Relaxed structures: MnZn2O3

One point defect at a time was put into MnZn2O3: Mn vacancy; Zn vacancy (site 2 of 2); H interstitial. The perfect cell has 36 atoms. Its lattice was held, and the atoms relaxed.

MnZn2O3 (Cc), spin-polarized, relaxed in r2SCAN+rVV10:
{"group": "Cc", "cell": {"a": 5.626, "b": 9.767, "c": 5.579, "beta": 109.1}, "sites": [["Mn", "4a", 0.4995, 0.0794, 0.5033], ["O", "4a", 0.3681, 0.0908, 0.1211], ["O", "4a", 0.3704, 0.2526, 0.6259], ["O", "4a", 0.383, 0.4187, 0.127], ["Zn", "4a", 0.0003, 0.2467, 0.4992], ["Zn", "4a", 0.4985, 0.4148, 0.4997]]}

A neutral Mn vacancy in MnZn2O3 (Cc), 36-atom cell, spin-polarized, relaxed in r2SCAN:
35
Lattice="-0.9662 -4.8965 -5.2935 0.9662 -4.8966 5.2935 -7.4994 0 5.2617" pbc="T T T"
Zn -1.911 -5.732 -2.676
O -2.85 -4.09 -1.989
Zn -0.062 -9.031 0.006
Zn -2.809 -7.349 0.023
Mn -5.696 -5.714 0.021
Mn -0.006 -5.741 0.031
Zn -2.879 -4.044 0.004
Zn -0.057 -2.396 0.009
O -3.749 -5.719 0.609
O -6.624 -4.007 0.559
O -0.96 -7.412 0.667
O -0.99 -4.068 0.721
O -3.844 -2.587 0.713
O -0.799 -0.823 0.735
Mn -3.775 -8.93 2.629
Zn -6.59 -7.353 2.6
Zn -3.738 -5.67 2.585
Mn -6.533 -4.12 2.57
Mn -0.938 -4.138 2.595
Zn -3.703 -2.447 2.596
Zn -0.91 -7.375 2.652
O -1.815 -5.658 2.957
O -4.662 -7.34 3.24
O -4.654 -0.799 3.249
O -7.513 -5.757 3.287
O -4.625 -4.092 3.346
O -7.519 -2.453 3.293
O -1.83 -2.499 3.335
Zn -4.619 -7.303 5.29
Zn -4.675 -4.101 5.299
O -5.674 -2.515 5.933
O -5.58 -5.72 5.96
O -2.942 -3.841 6.161
Zn -5.593 -5.742 7.932
O -6.561 -4.093 8.545

A neutral Mn vacancy in MnZn2O3 (Cc), 36-atom cell, spin-polarized, relaxed in PBEsol (doubtful: it relaxed to a cell whose proportions differ from the given one's by over 8%):
35
Lattice="-0.9742 -4.8786 -5.2442 0.9743 -4.879 5.2446 -7.4591 -0.0001 5.1941" pbc="T T T"
Zn -1.918 -5.735 -2.662
O -2.864 -4.09 -2.021
Zn -0.079 -8.981 0.002
Zn -2.772 -7.305 -0.012
Zn -2.904 -4.014 -0.035
Zn -0.035 -2.391 -0.018
Mn -5.701 -5.635 0.098
Mn 0.013 -5.649 0.075
O -0.922 -7.336 0.623
O -3.75 -5.696 0.565
O -6.614 -3.962 0.568
O -1.014 -4.04 0.681
O -3.818 -2.54 0.703
O -0.785 -0.825 0.702
Zn -3.747 -5.678 2.538
Mn -6.485 -4.175 2.517
Mn -0.886 -4.189 2.521
Mn -3.803 -8.947 2.621
Zn -0.904 -7.358 2.605
Zn -6.57 -7.303 2.573
Zn -3.673 -2.449 2.588
O -1.833 -5.653 2.915
O -4.666 -7.343 3.212
O -7.467 -2.502 3.21
O -7.49 -5.716 3.289
O -4.621 -4.086 3.304
O -1.793 -2.535 3.264
O -4.64 -0.81 3.309
Zn -4.582 -7.256 5.233
Zn -4.597 -4.058 5.256
O -5.529 -5.672 5.896
O -5.623 -2.484 5.86
O -2.859 -3.806 6.108
Zn -5.552 -5.745 7.863
O -6.52 -4.079 8.434

A neutral Mn vacancy in MnZn2O3 (Cc), 36-atom cell, spin-polarized, relaxed in r2SCAN+rVV10:
35
Lattice="-0.9655 -4.8833 -5.2757 0.9655 -4.8834 5.2757 -7.474 0 5.2403" pbc="T T T"
Zn -1.908 -5.718 -2.67
O -2.841 -4.082 -1.982
Zn -0.065 -9.006 0.007
Zn -2.801 -7.33 0.024
Mn -5.683 -5.698 0.024
Mn -0.008 -5.722 0.031
Zn -2.871 -4.03 0.005
Zn -0.063 -2.392 0.01
O -3.739 -5.703 0.606
O -6.605 -3.991 0.55
O -0.957 -7.389 0.668
O -0.99 -4.058 0.721
O -3.822 -2.559 0.698
O -0.814 -0.821 0.723
Mn -3.76 -8.912 2.619
Zn -0.906 -7.356 2.649
Zn -6.567 -7.334 2.589
Zn -3.723 -5.657 2.578
Mn -6.509 -4.112 2.555
Mn -0.931 -4.13 2.594
Zn -3.685 -2.437 2.581
O -1.809 -5.646 2.964
O -4.647 -7.32 3.224
O -4.637 -0.8 3.24
O -7.491 -5.741 3.269
O -4.607 -4.076 3.327
O -7.491 -2.452 3.278
O -1.82 -2.493 3.323
Zn -4.599 -7.278 5.266
Zn -4.656 -4.09 5.275
O -5.562 -5.703 5.936
O -5.658 -2.509 5.908
O -2.925 -3.841 6.132
Zn -5.571 -5.729 7.904
O -6.533 -4.083 8.514

A neutral Zn vacancy (site 2 of 2) in MnZn2O3 (Cc), 36-atom cell, spin-polarized, relaxed in r2SCAN:
35
Lattice="-0.9662 -4.8965 -5.2935 0.9662 -4.8966 5.2935 -7.4994 0 5.2617" pbc="T T T"
Zn -1.833 -5.667 -2.725
O -2.74 -4.112 -2.003
Zn -0.052 -8.943 0.004
Zn -2.817 -7.303 -0.024
Mn -5.685 -5.685 0.017
Mn -0.035 -5.656 -0.019
Zn -2.884 -4.05 0.011
Zn -0.012 -2.462 -0.007
O -3.829 -2.466 0.418
O -0.889 -0.81 0.614
O -0.947 -7.338 0.677
O -3.731 -5.716 0.659
O -6.694 -3.983 0.695
O -1.013 -4.021 0.724
Mn -3.723 -9.077 2.647
Zn -6.56 -7.408 2.622
Zn -0.889 -7.385 2.643
Zn -3.756 -5.775 2.632
Mn -6.429 -4.142 2.589
Mn -0.976 -4.041 2.724
O -1.826 -5.715 3.192
O -7.393 -5.648 3.171
O -4.733 -7.367 3.265
O -7.479 -2.512 3.274
O -1.467 -2.422 3.339
O -4.84 -4.327 3.416
O -4.888 -0.616 3.396
Zn -4.703 -7.29 5.26
Mn -1.898 -5.732 5.31
Zn -4.68 -4.075 5.332
O -2.803 -4.005 5.893
O -5.645 -5.7 5.975
O -5.675 -2.497 5.961
Zn -5.62 -5.762 7.925
O -6.671 -4.085 8.571

A neutral Zn vacancy (site 2 of 2) in MnZn2O3 (Cc), 36-atom cell, spin-polarized, relaxed in PBEsol (doubtful: it relaxed to a cell whose proportions differ from the given one's by over 8%):
35
Lattice="-0.9742 -4.8786 -5.2442 0.9743 -4.879 5.2446 -7.4591 -0.0001 5.1941" pbc="T T T"
Zn -1.861 -5.676 -2.706
O -2.779 -4.103 -2.01
Zn -0.089 -8.911 -0.022
Zn -2.801 -7.283 -0.024
Mn -0.026 -5.597 -0.03
Zn -2.865 -3.991 0.021
Mn -5.676 -5.561 0.091
O -3.764 -2.358 0.374
O -0.926 -7.279 0.639
O -3.723 -5.682 0.614
O -0.906 -0.824 0.583
O -1.007 -4.024 0.742
O -6.695 -3.932 0.658
Mn -6.346 -4.194 2.509
Zn -6.547 -7.38 2.577
Zn -0.833 -7.407 2.593
Zn -3.75 -5.79 2.581
Mn -3.731 -9.085 2.7
Mn -1.008 -4.08 2.761
O -1.812 -5.762 3.135
O -7.388 -5.644 3.13
O -4.699 -7.405 3.215
O -7.414 -2.551 3.214
O -1.515 -2.438 3.29
O -4.751 -4.313 3.367
O -4.876 -0.589 3.424
Zn -4.646 -7.233 5.215
Mn -1.867 -5.607 5.159
Zn -7.458 -2.477 5.191
Zn -4.631 -4.036 5.271
O -5.607 -5.661 5.904
O -2.767 -4.002 5.931
O -5.605 -2.438 5.864
Zn -5.595 -5.764 7.85
O -6.633 -4.088 8.435

A neutral Zn vacancy (site 2 of 2) in MnZn2O3 (Cc), 36-atom cell, spin-polarized, relaxed in r2SCAN+rVV10:
35
Lattice="-0.9655 -4.8833 -5.2757 0.9655 -4.8834 5.2757 -7.474 0 5.2403" pbc="T T T"
Zn -1.821 -5.645 -2.719
O -2.73 -4.098 -1.99
Zn -0.06 -8.915 -0.002
Zn -2.812 -7.279 -0.034
Mn -5.669 -5.668 0.015
Mn -0.042 -5.631 -0.027
Zn -2.883 -4.034 0.017
Zn -0.012 -2.458 -0.009
O -3.83 -2.459 0.447
O -0.886 -0.808 0.606
O -0.947 -7.312 0.67
O -3.723 -5.701 0.657
O -6.681 -3.971 0.682
O -1.017 -4.008 0.726
Mn -3.704 -9.065 2.638
Zn -6.541 -7.392 2.613
Zn -0.876 -7.369 2.631
Zn -3.739 -5.767 2.626
Mn -6.386 -4.128 2.564
Mn -0.988 -4.036 2.721
O -1.815 -5.712 3.191
O -7.361 -5.628 3.15
O -4.714 -7.357 3.252
O -7.447 -2.513 3.255
O -1.468 -2.407 3.317
O -4.8 -4.306 3.401
O -4.865 -0.632 3.377
Zn -4.694 -7.266 5.24
Mn -1.894 -5.722 5.306
Zn -4.658 -4.058 5.313
O -5.631 -5.677 5.947
O -2.786 -3.991 5.876
O -5.656 -2.487 5.939
Zn -5.602 -5.747 7.892
O -6.652 -4.078 8.533

A neutral H interstitial in MnZn2O3 (Cc), 36-atom cell, spin-polarized, relaxed in r2SCAN:
37
Lattice="-0.9662 -4.8965 -5.2935 0.9662 -4.8966 5.2935 -7.4994 0 5.2617" pbc="T T T"
Zn -1.886 -5.739 -2.703
O -2.76 -4.129 -2
H -0.561 -1.517 -1.401
Zn -2.821 -7.305 -0.063
Mn -5.62 -5.641 -0.008
Zn -2.801 -4.08 -0.027
O -0.947 -7.396 0.584
O -3.694 -5.699 0.649
O -3.743 -2.489 0.635
O -0.84 -0.864 0.586
O -0.948 -4.099 0.657
O -6.596 -3.989 0.672
Zn -1.091 -7.412 2.502
Mn -3.728 -9.007 2.627
Zn -3.754 -5.711 2.615
Zn -3.718 -2.475 2.6
Zn -6.507 -7.348 2.654
Mn -6.577 -4.066 2.674
Mn -0.93 -4.13 2.692
O -7.52 -5.743 3.204
O -4.662 -7.321 3.296
O -1.885 -5.802 3.274
O -4.653 -4.074 3.271
O -1.868 -2.423 3.265
O -7.639 -2.203 3.302
O -4.675 -0.883 3.271
Zn -7.456 -8.983 5.244
Mn -7.464 -5.723 5.22
Zn -4.614 -4.062 5.231
Zn -4.624 -7.335 5.261
Mn -1.851 -5.693 5.297
Zn -7.389 -2.552 5.57
O -5.533 -5.693 5.872
O -2.774 -4.018 5.905
O -5.528 -2.472 5.959
Zn -5.468 -5.584 7.791
O -6.47 -4.088 8.561

A neutral H interstitial in MnZn2O3 (Cc), 36-atom cell, spin-polarized, relaxed in PBEsol (doubtful: it relaxed to a cell whose proportions differ from the given one's by over 8%):
37
Lattice="-0.9742 -4.8786 -5.2442 0.9743 -4.879 5.2446 -7.4591 -0.0001 5.1941" pbc="T T T"
Zn -1.917 -5.724 -2.727
O -2.744 -4.101 -2.016
H -0.485 -1.652 -1.247
Zn -2.791 -7.263 -0.07
Mn -5.611 -5.55 -0.044
Zn -2.798 -4.044 -0.045
O -0.907 -7.314 0.534
O -0.813 -0.915 0.5
O -3.704 -5.666 0.603
O -3.698 -2.423 0.59
O -0.976 -4.132 0.737
O -6.577 -3.967 0.714
Zn -1.057 -7.355 2.453
Zn -3.702 -2.456 2.548
Mn -3.702 -9.027 2.604
Zn -6.448 -7.315 2.619
Zn -3.769 -5.699 2.561
Mn -6.577 -4.058 2.709
Mn -0.943 -4.16 2.757
O -7.512 -5.732 3.128
O -4.615 -7.333 3.247
O -1.918 -5.792 3.248
O -4.64 -4.051 3.206
O -1.857 -2.427 3.212
O -7.609 -2.208 3.187
O -4.682 -0.882 3.229
Mn -7.414 -5.631 5.096
Zn -7.412 -8.945 5.176
Zn -4.583 -7.318 5.21
Mn -1.812 -5.602 5.223
Zn -4.579 -4.036 5.162
Zn -7.312 -2.631 5.641
O -5.511 -5.668 5.77
O -2.744 -3.99 5.866
O -5.45 -2.417 5.875
Zn -5.475 -5.571 7.69
O -6.44 -4.05 8.446

A neutral H interstitial in MnZn2O3 (Cc), 36-atom cell, spin-polarized, relaxed in r2SCAN+rVV10:
37
Lattice="-0.9655 -4.8833 -5.2757 0.9655 -4.8834 5.2757 -7.474 0 5.2403" pbc="T T T"
Zn -1.881 -5.73 -2.702
O -2.749 -4.123 -1.996
H -0.578 -1.495 -1.399
Zn -2.81 -7.281 -0.065
Mn -5.605 -5.617 -0.004
Zn -2.791 -4.068 -0.029
O -0.941 -7.372 0.577
O -3.683 -5.682 0.646
O -3.73 -2.481 0.631
O -0.837 -0.863 0.577
O -0.945 -4.088 0.655
O -6.579 -3.972 0.675
Zn -1.086 -7.396 2.491
Mn -3.715 -8.99 2.62
Zn -6.486 -7.33 2.641
Zn -3.743 -5.698 2.606
Zn -3.704 -2.473 2.59
Mn -6.563 -4.051 2.672
Mn -0.925 -4.123 2.683
O -7.497 -5.73 3.186
O -4.645 -7.307 3.282
O -1.878 -5.791 3.264
O -4.64 -4.066 3.257
O -1.859 -2.421 3.251
O -7.619 -2.193 3.302
O -4.659 -0.888 3.263
Zn -7.431 -8.958 5.222
Zn -4.606 -7.316 5.24
Mn -7.435 -5.703 5.196
Zn -4.596 -4.049 5.213
Mn -1.844 -5.672 5.282
Zn -7.359 -2.548 5.529
O -5.511 -5.678 5.848
O -2.761 -4.001 5.887
O -5.505 -2.462 5.935
Zn -5.446 -5.576 7.762
O -6.445 -4.08 8.527
